Relaxed structures from a DFT study of Pt on Sn's site in SnO (P4/nmm)

They can include metastable forms and reference structures, such as a clean host or a free molecule. Learned potentials proposed many of the starting structures, and made any amorphous part.

A periodic cell (O24PtSn23), relaxed in r2SCAN+rVV10:
48
Lattice="7.5891 -3.7946 4.7668 3.7946 7.5891 -4.7668 -3.7946 7.5891 4.7668" pbc="T T T"
Sn 2.921 2.922 -1.154
Sn 2.843 6.671 -1.137
Sn 6.637 6.66 -1.137
Sn 2.84 10.4 -1.134
O 0.959 2.948 -0.045
O 10.347 4.732 -0.035
O 2.87 4.785 0.024
O 6.655 4.769 0.021
O 0.951 6.64 0.034
O 4.75 6.664 0.017
O 8.521 6.673 0.041
O 6.638 8.548 0.032
O 0.953 10.442 0.039
O 4.741 10.401 0.013
O 2.874 12.295 0.016
O 0.958 14.131 -0.037
O 8.512 2.827 0.054
O 4.764 2.882 0.05
O 2.833 8.532 0.054
Pt 0.959 0.952 0.278
Sn 4.726 0.952 1.192
Sn 0.959 4.74 1.185
Sn 4.764 4.779 1.183
Sn 8.546 4.76 1.195
Sn 0.942 8.541 1.196
Sn 4.747 8.538 1.19
Sn 0.968 12.339 1.193
Sn 6.573 -0.886 3.61
Sn 2.824 2.817 3.592
Sn 6.651 2.853 3.634
Sn -0.875 6.574 3.607
Sn 2.833 6.644 3.636
Sn 6.645 6.639 3.649
Sn 6.569 10.365 3.62
Sn 2.844 10.439 3.665
O 4.732 2.85 4.742
O 2.834 4.715 4.739
O -0.848 8.552 4.713
O 6.63 0.969 4.798
O 6.646 4.748 4.788
O 0.961 6.618 4.818
O 4.726 6.635 4.777
O 2.822 8.532 4.802
O 6.626 8.519 4.821
Sn 4.728 0.982 5.944
Sn 0.971 4.706 5.936
Sn 4.725 4.727 5.912
Sn 4.72 8.519 5.956

A periodic cell (O50PtSn49), relaxed in r2SCAN+rVV10:
100
Lattice="0 -11.3837 4.7668 -7.5891 3.7946 9.5336 -11.3837 3.7946 -4.7668" pbc="T T T"
Sn -12.324 2.853 -1.169
Sn -8.546 2.851 -1.166
Sn -12.33 -0.944 -1.144
Sn -8.537 -0.944 -1.143
O -10.433 -4.651 -0.052
O -12.347 -2.829 0.02
O -8.52 -2.827 0.021
O -4.747 -2.845 0.009
O -10.433 -0.957 0.009
O -2.861 -0.963 0.029
O -6.636 -0.937 0.01
O -12.328 0.956 -0.009
O -8.54 0.955 -0.007
O -4.734 0.956 0.017
O -14.227 2.846 -0.021
O -10.435 2.849 -0.001
Pt -10.433 -6.646 0.236
Sn -10.434 0.949 1.148
Sn -14.232 0.957 1.14
Sn -14.229 4.735 1.141
Sn -6.65 -6.649 1.181
Sn -10.433 -2.851 1.185
Sn -2.864 -2.864 1.173
Sn -6.628 -2.828 1.175
Sn -6.643 0.96 1.154
Sn -2.84 0.954 1.188
Sn -4.747 -8.539 3.623
Sn -1.015 -8.472 3.585
Sn -12.327 -4.761 3.595
Sn -8.554 -4.757 3.6
Sn -4.753 -4.739 3.616
Sn -12.337 -0.96 3.601
Sn -8.544 -0.956 3.603
Sn -4.751 -0.948 3.61
Sn -16.13 2.833 3.625
Sn -12.326 2.838 3.611
Sn -8.542 2.837 3.6
O -1.043 -10.437 4.715
O -14.228 -4.756 4.748
O -6.643 2.838 4.745
O -18.022 6.538 4.717
O -6.646 -8.536 4.758
O -2.86 -8.518 4.785
O -12.331 -6.645 4.77
O -8.545 -6.645 4.769
O -4.751 -6.632 4.767
O -10.442 -4.755 4.769
O -6.657 -4.744 4.755
O -2.853 -4.734 4.764
O -12.339 -2.861 4.751
O -8.55 -2.856 4.751
O -4.753 -2.841 4.765
O -14.23 -0.955 4.758
O -10.442 -0.958 4.754
O -6.652 -0.949 4.761
O -16.126 0.944 4.774
O -12.329 0.936 4.756
O -8.543 0.941 4.758
O -4.747 0.943 4.762
O -14.218 2.832 4.762
O -10.431 2.832 4.762
O -16.11 4.714 4.788
O -12.32 4.727 4.772
Sn -10.437 -6.646 5.927
Sn -6.65 -6.638 5.91
Sn -2.864 -6.621 5.932
Sn -14.235 -2.858 5.903
Sn -10.444 -2.853 5.91
Sn -6.655 -2.849 5.907
Sn -14.22 0.94 5.911
Sn -10.438 0.935 5.907
Sn -6.646 0.948 5.91
Sn -14.209 4.716 5.933
Sn -18.022 4.738 5.95
Sn -4.743 -8.549 8.361
Sn -16.06 -4.822 8.355
Sn -12.328 -4.752 8.393
Sn -8.547 -4.742 8.377
Sn -4.745 -4.74 8.372
Sn -12.337 -0.953 8.396
Sn -8.543 -0.961 8.398
Sn -16.058 -0.882 8.356
Sn -8.607 2.771 8.36
Sn -12.335 2.851 8.399
O -8.542 -6.646 9.513
O -4.744 -6.647 9.507
O -10.439 -4.746 9.54
O -6.645 -4.744 9.517
O -16.03 -2.853 9.475
O -12.348 -2.854 9.545
O -8.547 -2.851 9.544
O -10.45 -0.96 9.544
O -6.644 -0.954 9.548
O -14.212 -4.773 9.553
O -14.217 -0.935 9.562
O -8.557 0.923 9.561
Sn -10.426 -6.655 10.681
Sn -6.642 -6.646 10.67
Sn -10.449 -2.853 10.691
Sn -6.644 -2.855 10.688

A periodic cell (O24PtSn23), relaxed in HSE06:
48
Lattice="7.5891 -3.7946 4.7668 3.7946 7.5891 -4.7668 -3.7946 7.5891 4.7668" pbc="T T T"
Sn 2.921 2.919 -1.148
Sn 6.645 6.649 -1.116
Sn 2.84 6.658 -1.115
Sn 2.835 10.415 -1.12
O 0.963 2.933 -0.043
O 4.763 2.88 0.044
O 10.354 4.732 -0.026
O 2.871 4.776 0.027
O 6.658 4.763 0.026
O 0.949 6.637 0.033
O 4.752 6.661 0.019
O 8.528 6.666 0.044
O 2.833 8.535 0.042
O 6.643 8.546 0.03
O 0.95 10.447 0.038
O 4.742 10.406 0.01
O 2.871 12.304 0.018
O 0.958 14.147 -0.034
O 8.512 2.826 0.053
Pt 0.957 0.952 0.226
Sn 4.729 0.955 1.179
Sn 0.956 4.735 1.168
Sn 4.765 4.773 1.17
Sn 8.549 4.755 1.19
Sn 0.942 8.541 1.172
Sn 4.747 8.54 1.169
Sn 0.963 12.347 1.178
Sn 6.575 -0.889 3.622
Sn 2.835 2.825 3.617
Sn 6.648 2.853 3.649
Sn -0.879 6.576 3.618
Sn 6.568 10.366 3.635
Sn 2.833 6.643 3.651
Sn 6.64 6.642 3.665
Sn 2.846 10.438 3.672
O 2.833 4.718 4.749
O -0.856 8.553 4.721
O 6.632 0.966 4.791
O 4.736 2.851 4.755
O 6.641 4.749 4.787
O 0.957 6.622 4.814
O 4.723 6.634 4.782
O 2.822 8.533 4.799
O 6.621 8.522 4.821
Sn 4.736 0.976 5.929
Sn 0.965 4.713 5.922
Sn 4.725 4.731 5.908
Sn 4.717 8.52 5.943

A periodic cell (O24PtSn23), relaxed in DD-RSH-CAM:
48
Lattice="7.5891 -3.7946 4.7668 3.7946 7.5891 -4.7668 -3.7946 7.5891 4.7668" pbc="T T T"
Sn 2.92 2.918 -1.129
Sn 6.644 6.649 -1.096
Sn 2.842 6.657 -1.095
Sn 2.835 10.416 -1.1
O 0.963 2.931 -0.045
O 4.764 2.881 0.042
O 10.355 4.733 -0.028
O 2.873 4.775 0.026
O 6.658 4.763 0.026
O 0.95 6.636 0.031
O 4.753 6.662 0.024
O 8.528 6.668 0.042
O 2.834 8.535 0.043
O 6.644 8.546 0.033
O 0.95 10.448 0.036
O 4.742 10.407 0.013
O 2.872 12.304 0.018
O 0.958 14.148 -0.036
O 8.511 2.825 0.051
Pt 0.957 0.952 0.215
Sn 0.955 4.732 1.147
Sn 4.726 0.954 1.159
Sn 4.766 4.772 1.154
Sn 8.552 4.755 1.171
Sn 0.942 8.541 1.154
Sn 4.748 8.542 1.155
Sn 0.961 12.35 1.158
Sn 6.575 -0.888 3.639
Sn 2.836 2.826 3.638
Sn -0.88 6.576 3.636
Sn 6.648 2.853 3.664
Sn 2.833 6.641 3.668
Sn 6.639 6.641 3.681
Sn 2.845 10.438 3.688
Sn 6.568 10.368 3.653
O -0.858 8.553 4.72
O 6.63 0.966 4.788
O 4.736 2.851 4.757
O 2.833 4.718 4.752
O 6.64 4.749 4.787
O 0.957 6.62 4.811
O 4.722 6.634 4.783
O 2.821 8.532 4.798
O 6.618 8.522 4.818
Sn 4.737 0.975 5.913
Sn 0.965 4.714 5.906
Sn 4.726 4.731 5.891
Sn 4.716 8.521 5.926
